Relaxed structures: Ge2InSbTe5

Biaxial strain was applied to Ge2InSbTe5 in the (0001) plane. Positive strain is tensile. Indices refer to the conventional cell of the ordered crystal (P-3m1). The atoms and the rest of the lattice relaxed, so that the only stress is the imposed one.

Ge2InSbTe5 (P-3m1), relaxed in rev-vdW-DF2 (Quantum ESPRESSO):
{"group": "P-3m1", "cell": {"a": 4.233, "c": 34.617}, "sites": [["Ge", "2c", 0, 0, 0.1642], ["Ge", "2c", 0, 0, 0.3282], ["In", "2d", "1/3", "2/3", 0.0554], ["Sb", "2d", "1/3", "2/3", 0.5587], ["Te", "1a", 0, 0, 0], ["Te", "1b", 0, 0, 0.5], ["Te", "2d", "1/3", "2/3", 0.2057], ["Te", "2d", "1/3", "2/3", 0.3903], ["Te", "2d", "1/3", "2/3", 0.7131], ["Te", "2d", "1/3", "2/3", 0.8976]]}

Ge2InSbTe5 (P-3m1), +0.8% biaxial strain in the (0001) plane, relaxed in rev-vdW-DF2 (Quantum ESPRESSO):
{"group": "P-3m1", "cell": {"a": 4.267, "c": 34.319}, "sites": [["Ge", "2c", 0, 0, 0.1644], ["Ge", "2c", 0, 0, 0.3278], ["In", "2d", "1/3", "2/3", 0.0556], ["Sb", "2d", "1/3", "2/3", 0.5588], ["Te", "1a", 0, 0, 0], ["Te", "1b", 0, 0, 0.5], ["Te", "2d", "1/3", "2/3", 0.2058], ["Te", "2d", "1/3", "2/3", 0.3902], ["Te", "2d", "1/3", "2/3", 0.7135], ["Te", "2d", "1/3", "2/3", 0.8974]]}

Ge2InSbTe5 (P-3m1), +1.6% biaxial strain in the (0001) plane, relaxed in rev-vdW-DF2 (Quantum ESPRESSO):
{"group": "P-3m1", "cell": {"a": 4.301, "c": 34.029}, "sites": [["Ge", "2c", 0, 0, 0.1647], ["Ge", "2c", 0, 0, 0.3277], ["In", "2d", "1/3", "2/3", 0.0558], ["Sb", "2d", "1/3", "2/3", 0.5588], ["Te", "1a", 0, 0, 0], ["Te", "1b", 0, 0, 0.5], ["Te", "2d", "1/3", "2/3", 0.206], ["Te", "2d", "1/3", "2/3", 0.3902], ["Te", "2d", "1/3", "2/3", 0.7135], ["Te", "2d", "1/3", "2/3", 0.8972]]}

Ge2InSbTe5 (P-3m1), +2.4% biaxial strain in the (0001) plane, relaxed in rev-vdW-DF2 (Quantum ESPRESSO):
{"group": "P-3m1", "cell": {"a": 4.335, "c": 33.716}, "sites": [["Ge", "2c", 0, 0, 0.1653], ["Ge", "2c", 0, 0, 0.3278], ["In", "2d", "1/3", "2/3", 0.0562], ["Sb", "2d", "1/3", "2/3", 0.5588], ["Te", "1a", 0, 0, 0], ["Te", "1b", 0, 0, 0.5], ["Te", "2d", "1/3", "2/3", 0.2065], ["Te", "2d", "1/3", "2/3", 0.3903], ["Te", "2d", "1/3", "2/3", 0.7134], ["Te", "2d", "1/3", "2/3", 0.8969]]}

Ge2InSbTe5 (P-3m1), +2.4% biaxial strain in the (0001) plane, other dimensions held, relaxed in rev-vdW-DF2 (Quantum ESPRESSO):
{"group": "P-3m1", "cell": {"a": 4.335, "c": 34.614}, "sites": [["Ge", "2c", 0, 0, 0.1641], ["Ge", "2c", 0, 0, 0.3287], ["In", "2d", "1/3", "2/3", 0.0554], ["Sb", "2d", "1/3", "2/3", 0.5579], ["Te", "1a", 0, 0, 0], ["Te", "1b", 0, 0, 0.5], ["Te", "2d", "1/3", "2/3", 0.2046], ["Te", "2d", "1/3", "2/3", 0.3922], ["Te", "2d", "1/3", "2/3", 0.7117], ["Te", "2d", "1/3", "2/3", 0.8987]]}
